Relaxed structures: Co3Ga2

In Co3Ga2, every Ga atom was replaced by Al, Zn, In or Sn. Each began in the structure of Co3Ga2, and the atoms and the lattice relaxed within its symmetry.

Co3Ga2 (P4/mmm), spin-polarized, relaxed in r2SCAN (VASP) (doubtful):
{"group": "P4/mmm", "cell": {"a": 2.858, "c": 14.178}, "sites": [["Co", "1a", 0, 0, 0], ["Co", "1d", 0.5, 0.5, 0.5], ["Co", "2g", 0, 0, 0.1998], ["Co", "2g", 0, 0, 0.4057], ["Ga", "2h", 0.5, 0.5, 0.1004], ["Ga", "2h", 0.5, 0.5, 0.3005]]}

Co3Ga2 (P4/mmm), spin-polarized, relaxed in optPBE-vdW (VASP):
{"group": "P4/mmm", "cell": {"a": 2.848, "c": 14.628}, "sites": [["Co", "1a", 0, 0, 0], ["Co", "1d", 0.5, 0.5, 0.5], ["Co", "2g", 0, 0, 0.2008], ["Co", "2g", 0, 0, 0.4037], ["Ga", "2h", 0.5, 0.5, 0.1008], ["Ga", "2h", 0.5, 0.5, 0.3033]]}

Co3Al2 (P4/mmm), spin-polarized, relaxed in optPBE-vdW (VASP):
{"group": "P4/mmm", "cell": {"a": 2.831, "c": 14.42}, "sites": [["Al", "2h", 0.5, 0.5, 0.1002], ["Al", "2h", 0.5, 0.5, 0.3009], ["Co", "1a", 0, 0, 0], ["Co", "1d", 0.5, 0.5, 0.5], ["Co", "2g", 0, 0, 0.1998], ["Co", "2g", 0, 0, 0.402]]}

Co3Zn2 (P4/mmm), spin-polarized, relaxed in PBEsol (VASP):
{"group": "P4/mmm", "cell": {"a": 2.544, "c": 17.485}, "sites": [["Co", "1a", 0, 0, 0], ["Co", "1d", 0.5, 0.5, 0.5], ["Co", "2g", 0, 0, 0.2036], ["Co", "2g", 0, 0, 0.4082], ["Zn", "2h", 0.5, 0.5, 0.1018], ["Zn", "2h", 0.5, 0.5, 0.3052]]}

Co3Zn2 (P4/mmm), spin-polarized, relaxed in optPBE-vdW (VASP):
{"group": "P4/mmm", "cell": {"a": 2.588, "c": 17.931}, "sites": [["Co", "1a", 0, 0, 0], ["Co", "1d", 0.5, 0.5, 0.5], ["Co", "2g", 0, 0, 0.2041], ["Co", "2g", 0, 0, 0.4089], ["Zn", "2h", 0.5, 0.5, 0.1021], ["Zn", "2h", 0.5, 0.5, 0.3058]]}

Co3In2 (P4/mmm), spin-polarized, relaxed in PBEsol (VASP) (doubtful: two programs disagree under PBEsol):
{"group": "P4/mmm", "cell": {"a": 3.005, "c": 15.266}, "sites": [["Co", "1a", 0, 0, 0], ["Co", "1d", 0.5, 0.5, 0.5], ["Co", "2g", 0, 0, 0.2086], ["Co", "2g", 0, 0, 0.4212], ["In", "2h", 0.5, 0.5, 0.1042], ["In", "2h", 0.5, 0.5, 0.3133]]}

Co3Sn2 (P4/mmm), spin-polarized, unstable to distortion according to a learned potential, relaxed in r2SCAN (VASP):
{"group": "P4/mmm", "cell": {"a": 3.1, "c": 15.19}, "sites": [["Co", "1a", 0, 0, 0], ["Co", "1d", 0.5, 0.5, 0.5], ["Co", "2g", 0, 0, 0.2073], ["Co", "2g", 0, 0, 0.4159], ["Sn", "2h", 0.5, 0.5, 0.1047], ["Sn", "2h", 0.5, 0.5, 0.3135]]}

Co3Sn2 (P4/mmm), spin-polarized, unstable to distortion according to a learned potential, relaxed in PBEsol (VASP):
{"group": "P4/mmm", "cell": {"a": 3.081, "c": 14.723}, "sites": [["Co", "1a", 0, 0, 0], ["Co", "1d", 0.5, 0.5, 0.5], ["Co", "2g", 0, 0, 0.212], ["Co", "2g", 0, 0, 0.4184], ["Sn", "2h", 0.5, 0.5, 0.1064], ["Sn", "2h", 0.5, 0.5, 0.3185]]}

Co3Sn2 (P4/mmm), spin-polarized, unstable to distortion according to a learned potential, relaxed in optPBE-vdW (VASP):
{"group": "P4/mmm", "cell": {"a": 3.138, "c": 15.156}, "sites": [["Co", "1a", 0, 0, 0], ["Co", "1d", 0.5, 0.5, 0.5], ["Co", "2g", 0, 0, 0.2111], ["Co", "2g", 0, 0, 0.4192], ["Sn", "2h", 0.5, 0.5, 0.1063], ["Sn", "2h", 0.5, 0.5, 0.3185]]}

Co3Sn2 (P4/mmm), held on the lattice of Co3Ga2, spin-polarized, relaxed in r2SCAN (VASP):
{"group": "P4/mmm", "cell": {"a": 2.858, "c": 14.178}, "sites": [["Co", "1a", 0, 0, 0], ["Co", "1d", 0.5, 0.5, 0.5], ["Co", "2g", 0, 0, 0.2095], ["Co", "2g", 0, 0, 0.4161], ["Sn", "2h", 0.5, 0.5, 0.1051], ["Sn", "2h", 0.5, 0.5, 0.3152]]}

Co3Sn2 (P4/mmm), held on the lattice of Co3Ga2, spin-polarized, relaxed in PBEsol (VASP):
{"group": "P4/mmm", "cell": {"a": 2.802, "c": 14.366}, "sites": [["Co", "1a", 0, 0, 0], ["Co", "1d", 0.5, 0.5, 0.5], ["Co", "2g", 0, 0, 0.2112], ["Co", "2g", 0, 0, 0.4174], ["Sn", "2h", 0.5, 0.5, 0.1057], ["Sn", "2h", 0.5, 0.5, 0.3163]]}

Co3Sn2 (P4/mmm), held on the lattice of Co3Ga2, spin-polarized, relaxed in optPBE-vdW (VASP) (doubtful):
{"group": "P4/mmm", "cell": {"a": 2.847, "c": 14.641}, "sites": [["Co", "1a", 0, 0, 0], ["Co", "1d", 0.5, 0.5, 0.5], ["Co", "2g", 0, 0, 0.2118], ["Co", "2g", 0, 0, 0.4177], ["Sn", "2h", 0.5, 0.5, 0.1058], ["Sn", "2h", 0.5, 0.5, 0.3165]]}
